Crystal record: CoVFeSi2 (Pbcm)

The starting structure is that of Fe2HfSi2 (Pbcm), with Hf replaced by V, and the Fe on one of its sites replaced by Co.

Method
VASP relaxed the atoms and the lattice in PBE, with PBE PAW potentials (Si, V_pv, Fe_pv, Co), a 520 eV cutoff, Gaussian smearing of 0.1 eV and 4×4×6 k-points along the computed cell's own vectors. The spins are collinear and spin–orbit coupling is left out, so no moment has an orbital part. An atom's moment is the part within a sphere round it, so the atoms' moments needn't add up to the cell's. In a test, such moments on V to Ni lay typically 0.2 to 0.4 μB from measured ordered moments.

Computing times, on virtual CPUs of a shared Intel Xeon server
Method | k-points | Work | Runs | Total CPU time
PBE (VASP) | 4×4×6 | 1 cell of 20 atoms, relaxed | 5 | 8.3 h
A total includes any relaxation, mostly from another method's geometry, and further runs for band edges, spin states, other properties or references, whose cells and meshes can differ.

The PBE formation energy is against the pure elements, each relaxed by the same method, and has no fitted corrections. In a test on known compounds, such values lay typically 0.05 eV per atom from measured enthalpies, and over 0.18 in one case of ten. It doesn't show whether the crystal is stable against other compounds.

Structure
The crystal is orthorhombic (Pbcm). Its 20-atom cell in POSCAR format:
CoVFeSi2
1.0
7.0543 0 0
0 6.9079 0
0 0 4.8569
Si V Fe Co
8 4 4 4
Direct
0.5752 0.5478 0.75
0.4248 0.4522 0.25
0.4248 0.0478 0.75
0.5752 0.9522 0.25
0.0442 0.75 0
0.9558 0.25 0.5
0.9558 0.25 0
0.0442 0.75 0.5
0.7405 0.8853 0.75
0.2595 0.1147 0.25
0.2595 0.3853 0.75
0.7405 0.6147 0.25
0.8865 0.5139 0.75
0.1135 0.4861 0.25
0.1135 0.0139 0.75
0.8865 0.9861 0.25
0.3799 0.75 0
0.6201 0.25 0.5
0.6201 0.25 0
0.3799 0.75 0.5

Spin moments in μB, in the same order of atoms:
PBE: −0.02 −0.02 −0.02 −0.02 −0.03 −0.03 −0.03 −0.03 1.03 1.03 1.03 1.03 0.53 0.53 0.53 0.53 0.39 0.39 0.39 0.39

Results
Property | Method and value
Net spin moment of the 20-atom cell | PBE gives 7.92 μB
Formation energy | PBE gives −0.475 eV/atom
Volume | PBE gives 11.83 Å³ per atom

In PBE the state given has parallel spins, and no gap or one of under 0.1 eV. Its spins started with sizes of 2.5 μB on V, 3 μB on Fe and 2.5 μB on Co. The crystal was first relaxed from a start with parallel spins, and two other patterns of signs were then tried at that geometry. Both ended with much the same moments as the first. An order that wasn't tried may lie lower. The relaxation kept the symmetry of the atoms and their starting spins. Any distortions of under 0.02 Å were then averaged out.